Relaxed structures: Mn2Co3Ni3

The amount of Cu in Mn2Co3Ni3 was varied, by putting it in place of one Ni atom (next to 4 Co, 4 Mn and 4 Ni) in cells of 32 and 16 atoms. In each cell the atoms and the lattice relaxed.

Mn2Co3Ni3 (P-4m2), spin-polarized, relaxed in PBE (VASP):
{"group": "P-4m2", "cell": {"a": 3.563, "c": 6.984}, "sites": [["Co", "1b", 0.5, 0.5, 0], ["Co", "2g", 0, 0.5, 0.7545], ["Mn", "1a", 0, 0, 0], ["Mn", "1d", 0, 0, 0.5], ["Ni", "1c", 0.5, 0.5, 0.5], ["Ni", "2g", 0, 0.5, 0.2495]]}

Cu substituting for Ni (next to 4 Co, 4 Mn and 4 Ni) in Mn2Co3Ni3 (P-4m2), 8.33% Cu, spin-polarized, relaxed in PBE (VASP):
{"group": "I-4m2", "cell": {"a": 7.157, "c": 13.954}, "sites": [["Co", "2a", 0, 0, 0], ["Co", "2b", 0, 0, 0.5], ["Co", "4f", 0, 0.5, 0.0011], ["Co", "8i", 0, 0.2479, 0.1221], ["Co", "8i", 0, 0.2502, 0.6225], ["Cu", "2c", 0, 0.5, 0.25], ["Mn", "8g", 0.2494, 0.2494, 0.5], ["Mn", "8h", 0.2474, 0.2526, 0.75], ["Ni", "2d", 0, 0.5, 0.75], ["Ni", "4e", 0, 0, 0.2497], ["Ni", "8i", 0, 0.2492, 0.375], ["Ni", "8i", 0, 0.2508, 0.8758]]}

Cu substituting for Ni (next to 4 Co, 4 Mn and 4 Ni) in Mn2Co3Ni3 (P-4m2), 16.7% Cu, spin-polarized, relaxed in PBE (VASP):
{"group": "I-42m", "cell": {"a": 5.078, "c": 13.95}, "sites": [["Co", "4e", 0, 0, 0.2502], ["Co", "8i", 0.248, 0.248, 0.372], ["Cu", "2a", 0, 0, 0], ["Mn", "4c", 0, 0.5, 0], ["Mn", "4d", 0, 0.5, 0.25], ["Ni", "2b", 0, 0, 0.5], ["Ni", "8i", 0.2498, 0.2498, 0.1254]]}
